Relaxed structures: KLi6BiO6

In KLi6BiO6, one Bi atom in 4 was replaced by Si, Sn or Sb. All runs used one cell of 56 atoms, in which the atoms and the lattice relaxed.

Si substituting for Bi in KLi6BiO6 (R-3m), 1 in 4, spin-polarized, relaxed in r2SCAN (VASP):
{"group": "R-3m", "cell": {"a": 8.279, "c": 28.8}, "sites": [["Bi", "3b", 0, 0, 0.5], ["Bi", "6c", 0, 0, 0.25], ["K", "6c", 0, 0, 0.1204], ["K", "6c", 0, 0, 0.3747], ["Li", "18f", 0, 0.3342, 0], ["Li", "18g", 0, 0.3455, 0.5], ["Li", "36i", 0.0071, 0.3514, 0.7487], ["O", "18h", 0.0817, 0.5409, 0.9564], ["O", "18h", 0.0825, 0.5412, 0.4551], ["O", "18h", 0.084, 0.542, 0.2066], ["O", "18h", 0.1063, 0.2126, 0.0363], ["Si", "3a", 0, 0, 0]]}

Si substituting for Bi in KLi6BiO6 (R-3m), 1 in 4, spin-polarized, relaxed in PBEsol (VASP):
{"group": "R-3m", "cell": {"a": 8.304, "c": 28.842}, "sites": [["Bi", "3a", 0, 0, 0], ["Bi", "6c", 0, 0, 0.25], ["K", "6c", 0, 0, 0.1254], ["K", "6c", 0, 0, 0.3802], ["Li", "18f", 0, 0.3451, 0], ["Li", "18g", 0, 0.333, 0.5], ["Li", "36i", 0.007, 0.3507, 0.2485], ["O", "18h", 0.0822, 0.5411, 0.4567], ["O", "18h", 0.0824, 0.5412, 0.9551], ["O", "18h", 0.084, 0.542, 0.7067], ["O", "18h", 0.1062, 0.2123, 0.5364], ["Si", "3b", 0, 0, 0.5]]}

Sn substituting for Bi in KLi6BiO6 (R-3m), 1 in 4, relaxed in r2SCAN (VASP):
{"group": "R-3m", "cell": {"a": 8.375, "c": 29.067}, "sites": [["Bi", "3b", 0, 0, 0.5], ["Bi", "6c", 0, 0, 0.2499], ["K", "6c", 0, 0, 0.1217], ["K", "6c", 0, 0, 0.3736], ["Li", "18f", 0, 0.3411, 0], ["Li", "18g", 0, 0.3461, 0.5], ["Li", "36i", 0.0004, 0.3466, 0.7493], ["O", "18h", 0.0842, 0.5421, 0.4553], ["O", "18h", 0.0848, 0.5424, 0.2056], ["O", "18h", 0.0852, 0.5426, 0.9558], ["O", "18h", 0.0885, 0.5443, 0.7053], ["Sn", "3a", 0, 0, 0]]}

Sn substituting for Bi in KLi6BiO6 (R-3m), 1 in 4, relaxed in PBEsol (VASP):
{"group": "R-3m", "cell": {"a": 8.398, "c": 29.12}, "sites": [["Bi", "3a", 0, 0, 0], ["Bi", "6c", 0, 0, 0.2502], ["K", "6c", 0, 0, 0.1266], ["K", "6c", 0, 0, 0.3791], ["Li", "18f", 0, 0.3453, 0], ["Li", "18g", 0, 0.3401, 0.5], ["Li", "36i", 0.0003, 0.3456, 0.2494], ["O", "18h", 0.0843, 0.5422, 0.9555], ["O", "18h", 0.085, 0.5425, 0.7057], ["O", "18h", 0.0855, 0.5428, 0.4559], ["O", "18h", 0.0888, 0.5444, 0.2055], ["Sn", "3b", 0, 0, 0.5]]}

Sb substituting for Bi in KLi6BiO6 (R-3m), 1 in 4, relaxed in r2SCAN (VASP):
{"group": "R-3m", "cell": {"a": 8.352, "c": 28.981}, "sites": [["Bi", "3b", 0, 0, 0.5], ["Bi", "6c", 0, 0, 0.25], ["K", "6c", 0, 0, 0.1235], ["K", "6c", 0, 0, 0.3749], ["Li", "18f", 0, 0.3413, 0], ["Li", "18g", 0, 0.345, 0.5], ["Li", "36i", 0.0024, 0.3469, 0.7494], ["O", "18h", 0.0842, 0.5421, 0.956], ["O", "18h", 0.0843, 0.5421, 0.4555], ["O", "18h", 0.085, 0.5425, 0.2061], ["O", "18h", 0.0992, 0.5496, 0.7048], ["Sb", "3a", 0, 0, 0]]}

Sb substituting for Bi in KLi6BiO6 (R-3m), 1 in 4, relaxed in PBEsol (VASP):
{"group": "R-3m", "cell": {"a": 8.381, "c": 29.041}, "sites": [["Bi", "3b", 0, 0, 0.5], ["Bi", "6c", 0, 0, 0.25], ["K", "6c", 0, 0, 0.1236], ["K", "6c", 0, 0, 0.3751], ["Li", "18f", 0, 0.3407, 0], ["Li", "18g", 0, 0.3444, 0.5], ["Li", "36i", 0.0029, 0.3467, 0.7494], ["O", "18h", 0.0844, 0.5422, 0.9561], ["O", "18h", 0.0845, 0.5423, 0.4556], ["O", "18h", 0.0851, 0.5426, 0.2062], ["O", "18h", 0.099, 0.5495, 0.705], ["Sb", "3a", 0, 0, 0]]}
